Relaxed structures: La7Pd3

In La7Pd3, every Pd atom was replaced by Co, Ir or Pt. Each began in the structure of La7Pd3, and the atoms and the lattice relaxed within its symmetry.

La7Co3 (P63mc), relaxed in r2SCAN:
{"group": "P6_3mc", "cell": {"a": 9.721, "c": 6.657}, "sites": [["Co", "6c", 0.1842, 0.3684, 0.5353], ["La", "2b", "1/3", "2/3", 0.754], ["La", "6c", 0.0719, 0.5359, 0.3186], ["La", "6c", 0.1238, 0.2475, 0.0185]]}

La7Ir3 (P63mc), relaxed in PBE:
{"group": "P6_3mc", "cell": {"a": 10.224, "c": 6.575}, "sites": [["Ir", "6c", 0.1872, 0.3743, 0.5491], ["La", "2b", "1/3", "2/3", 0.7686], ["La", "6c", 0.0761, 0.538, 0.3112], ["La", "6c", 0.1259, 0.2518, 0.0072]]}

La7Pt3 (P63mc), relaxed in PBE:
{"group": "P6_3mc", "cell": {"a": 10.391, "c": 6.597}, "sites": [["La", "2b", "1/3", "2/3", 0.7853], ["La", "6c", 0.0746, 0.5373, 0.3085], ["La", "6c", 0.1267, 0.2534, 0.0011], ["Pt", "6c", 0.1882, 0.3764, 0.5523]]}

La7Pt3 (P63mc), relaxed in r2SCAN:
{"group": "P6_3mc", "cell": {"a": 10.347, "c": 6.62}, "sites": [["La", "2b", "1/3", "2/3", 0.7817], ["La", "6c", 0.0727, 0.5364, 0.3106], ["La", "6c", 0.1266, 0.2532, 0.0019], ["Pt", "6c", 0.1883, 0.3765, 0.5506]]}

La7Co3 (P63mc), held on the lattice of La7Pd3, relaxed in PBE:
{"group": "P6_3mc", "cell": {"a": 10.405, "c": 6.599}, "sites": [["Co", "6c", 0.193, 0.3859, 0.5848], ["La", "2b", "1/3", "2/3", 0.7803], ["La", "6c", 0.0867, 0.5434, 0.3344], ["La", "6c", 0.1275, 0.2549, 0.9444]]}

La7Co3 (P63mc), held on the lattice of La7Pd3, relaxed in r2SCAN:
{"group": "P6_3mc", "cell": {"a": 10.358, "c": 6.626}, "sites": [["Co", "6c", 0.1932, 0.3865, 0.6115], ["La", "2b", "1/3", "2/3", 0.7943], ["La", "6c", 0.0854, 0.5427, 0.3322], ["La", "6c", 0.1277, 0.2554, 0.9152]]}
